Relaxed structures: SbGaSe2Te

In SbGaSe2Te, every Sb atom was replaced by As, In or Bi. Each began in the structure of SbGaSe2Te, and the atoms and the lattice relaxed within its symmetry.

SbGaSe2Te (R3m), unstable to distortion according to a learned potential, relaxed in r2SCAN+D3(BJ) (VASP):
{"group": "R3m", "cell": {"a": 3.989, "c": 28.712}, "sites": [["Ga", "3a", 0, 0, 0.5988], ["Sb", "3a", 0, 0, 0.3884], ["Se", "3a", 0, 0, 0.7757], ["Se", "3a", 0, 0, 0.9905], ["Te", "3a", 0, 0, 0.2175]]}

AsGaSe2Te (R3m), unstable to distortion according to a learned potential, relaxed in r2SCAN+D3(BJ) (VASP):
{"group": "R3m", "cell": {"a": 3.86, "c": 28.188}, "sites": [["As", "3a", 0, 0, 0.6116], ["Ga", "3a", 0, 0, 0.3989], ["Se", "3a", 0, 0, 0.0063], ["Se", "3a", 0, 0, 0.2288], ["Te", "3a", 0, 0, 0.7836]]}

InGaSe2Te (R3m), unstable to distortion according to a learned potential, relaxed in r2SCAN+D3(BJ) (VASP):
{"group": "R3m", "cell": {"a": 3.943, "c": 28.29}, "sites": [["Ga", "3a", 0, 0, 0.5979], ["In", "3a", 0, 0, 0.3913], ["Se", "3a", 0, 0, 0.7728], ["Se", "3a", 0, 0, 0.9934], ["Te", "3a", 0, 0, 0.2155]]}

BiGaSe2Te (R3m), unstable to distortion according to a learned potential, relaxed in r2SCAN+D3(BJ) (VASP):
{"group": "R3m", "cell": {"a": 4.033, "c": 29.117}, "sites": [["Bi", "3a", 0, 0, 0.6106], ["Ga", "3a", 0, 0, 0.4025], ["Se", "3a", 0, 0, 0.0116], ["Se", "3a", 0, 0, 0.222], ["Te", "3a", 0, 0, 0.7824]]}

AsGaSe2Te (R3m), held on the lattice of SbGaSe2Te, relaxed in r2SCAN+D3(BJ) (VASP):
{"group": "R3m", "cell": {"a": 3.99, "c": 28.698}, "sites": [["As", "3a", 0, 0, 0.6132], ["Ga", "3a", 0, 0, 0.3979], ["Se", "3a", 0, 0, 0.0055], ["Se", "3a", 0, 0, 0.233], ["Te", "3a", 0, 0, 0.7795]]}
